Relaxed structures: MnSb2FeO6

In MnSb2FeO6, every Sb atom was replaced by P or As. Each began in the structure of MnSb2FeO6, and the atoms and the lattice relaxed within its symmetry.

MnSb2FeO6 (R3), spin-polarized, unstable to distortion according to a learned potential, relaxed in PBE (VASP):
{"group": "R3", "cell": {"a": 5.639, "c": 14.32}, "sites": [["Fe", "3a", 0, 0, 0.2721], ["Mn", "3a", 0, 0, 0.7847], ["O", "9b", 0.0127, 0.4789, 0.0553], ["O", "9b", 0.0288, 0.5455, 0.5521], ["Sb", "3a", 0, 0, 0.4816], ["Sb", "3a", 0, 0, 0.9853]]}

MnAs2FeO6 (R3), held on the lattice of MnSb2FeO6, spin-polarized, relaxed in PBE (VASP):
{"group": "R3", "cell": {"a": 5.639, "c": 14.32}, "sites": [["As", "3a", 0, 0, 0.0301], ["As", "3a", 0, 0, 0.5317], ["Fe", "3a", 0, 0, 0.7253], ["Mn", "3a", 0, 0, 0.2155], ["O", "9b", 0.1781, 0.8211, 0.2738], ["O", "9b", 0.1836, 0.3675, 0.7767]]}
